Crystal record: Li2PbGeS3Se (Cc)

This crystal was modelled from Li2BaGeS3Se (Cm) by replacing Ba by Pb, then rearranging the S and Se atoms into a pattern of space group Cc.

The geometry is from HSE06 (VASP, 520 eV cutoff) under symmetry constraints. Values from r2SCAN (VASP) and the machine-learned potential PET-OMat-S follow a separate relaxation.

Computing times, on virtual CPUs of a shared Intel Xeon server
Method | k-points | One run
HSE06 (VASP) | 2×2×2 | 5.7 min on 6 CPUs
r2SCAN (VASP) | 4×4×4 | 4.9 min on 4 CPUs
SCAN+rVV10 (VASP) | 4×4×4 | 6.5 min on 4 CPUs
rSCAN (VASP) | 4×4×4 | 9.3 min on 1 CPU
N12-SX (VASP) | 2×2×2 | 2.5 min on 16 CPUs
PET-OMat-S | n/a | under 1 s on 1 CPU
One run is the wall time to compute the 16-atom cell from scratch, at fixed geometry with those k-points, plus any analysis of its bands, orbitals and charges, which differs between methods. Semilocal runs correct the energies, forces and stresses of HSE06 (VASP) for a coarse k-mesh, and a single run's time leaves them out.

Spin-orbit coupling is left out of the properties listed below, though the crystal holds Pb. The formation energy's elemental references include the S8 molecule. The HSE06 k-mesh is coarse, which can put its gap about 0.1 eV off.

The crystal is monoclinic (Cc). Its primitive cell in POSCAR format:
Li2PbGeS3Se
1.0
-0.0205 -4.6941 4.6523
-0.0205 4.6941 4.6523
-8.0088 0 0.1048
Li S Se Ge Pb
4 6 2 2 2
Direct
0.247 0.734 0.5132
0.7512 0.2636 0.0156
0.7636 0.2512 0.5156
0.234 0.747 0.0132
0.0393 0.0501 0.1006
0.5501 0.5393 0.6006
0.9462 0.5535 0.9085
0.0535 0.4462 0.4085
0.4273 0.4376 0.0776
0.9376 0.9273 0.5776
0.45 0.05 0.4172
0.55 0.95 0.9172
0.2389 0.2485 0.2495
0.7485 0.7389 0.7495
0.2675 0.2644 0.7648
0.7644 0.7675 0.2648

Property | Method and value
Band gap (eV) | HSE06 gives 2.89, r2SCAN gives 2.42
Formation energy (eV/atom) | HSE06 gives −0.870, r2SCAN gives −0.943, PET-OMat-S gives −0.802
Volume per atom (Å³) | HSE06 gives 21.86, r2SCAN gives 21.85, PET-OMat-S gives 22.35
Bulk modulus (GPa) | PET-OMat-S gives 23

In HSE06 the gap is indirect; the valence edge is mainly S p and Se p.

At 0 K, PET-OMat-S finds no imaginary vibration in a supercell of 64 atoms.